Magnetic moments of Cs3VF8 (P63mc)

The starting structure is that of K3TaF8 (P63mc), with Ta replaced by V, and K replaced by Cs.

VASP relaxed the atoms and the lattice in PBE+U, with PBE PAW potentials (F, V_pv, Cs_sv), a 520 eV cutoff, Gaussian smearing of 0.05 eV, U = 3.25 eV on V d and 3×3×3 k-points along the computed cell's own vectors. r2SCAN was run once at that geometry, with no U, from the same starting spins. The spins are collinear and spin–orbit coupling is left out, so no moment has an orbital part. An atom's moment is the part within a sphere round it, so the atoms' moments needn't add up to the cell's.

Computing times, on virtual CPUs of a shared Intel Xeon server
Method | k-points | Work | Runs | Total CPU time
PBE+U (VASP) | 3×3×3 | 1 cell of 24 atoms, relaxed | 3 | 52 min
r2SCAN (VASP) | 3×3×3 | 1 cell of 24 atoms, fixed geometry | 1 | 61 min
A total includes any relaxation, mostly from another method's geometry, and further runs for band edges, spin states, other properties or references, whose cells and meshes can differ.

The PBE+U formation energy is against the pure elements, each relaxed by the same method but with no U on V. It includes the fitted corrections of Wang et al. (2021) that the Materials Project uses: −0.462 eV for each F and −1.700 eV for each V. In a test on known compounds, such values lay typically 0.05 eV per atom from measured enthalpies, and over 0.18 in one case of ten. It doesn't show whether the crystal is stable against other compounds.

Net spin moment of the 24-atom cell: PBE+U gives 0.00 μB, r2SCAN gives 0.00 μB
Formation energy: PBE+U gives −2.964 eV/atom
Volume: PBE+U gives 20.50 Å³ per atom

In PBE+U the state given has no atom with a moment of 0.1 μB or more, and a gap at the computed k-points. Its spins started with sizes of 3 μB on V. The crystal was first relaxed from a start with parallel spins, and one other pattern of signs was then tried at that geometry. That ended with much the same moments as the first. An order that wasn't tried may lie lower. The relaxation kept the symmetry of the atoms and their starting spins. Any distortions of under 0.02 Å were then averaged out.

The crystal is hexagonal, P63mc (No. 186), with a = 8.967 Å, c = 7.064 Å. These and the sites are of the conventional cell, and the computed one has 24 atoms.

Element | Site | Position | Spin moment in PBE+U (μB) | Spin moment in r2SCAN (μB)
F | 2a | 0, 0, 0.4970 | 0.00 | 0.00
F | 6c | 0.5739, 0.1479, 0.0628 | 0.00 | 0.00
F | 2b | 1/3, 2/3, 0.0090 | 0.00 | 0.00
F | 6c | 0.4320, 0.2160, 0.3078 | 0.00 | 0.00
V | 2b | 2/3, 1/3, 0.2383 | 0.00 | 0.00
Cs | 6c | 0.1604, 0.3207, 0.2430 | 0.00 | 0.00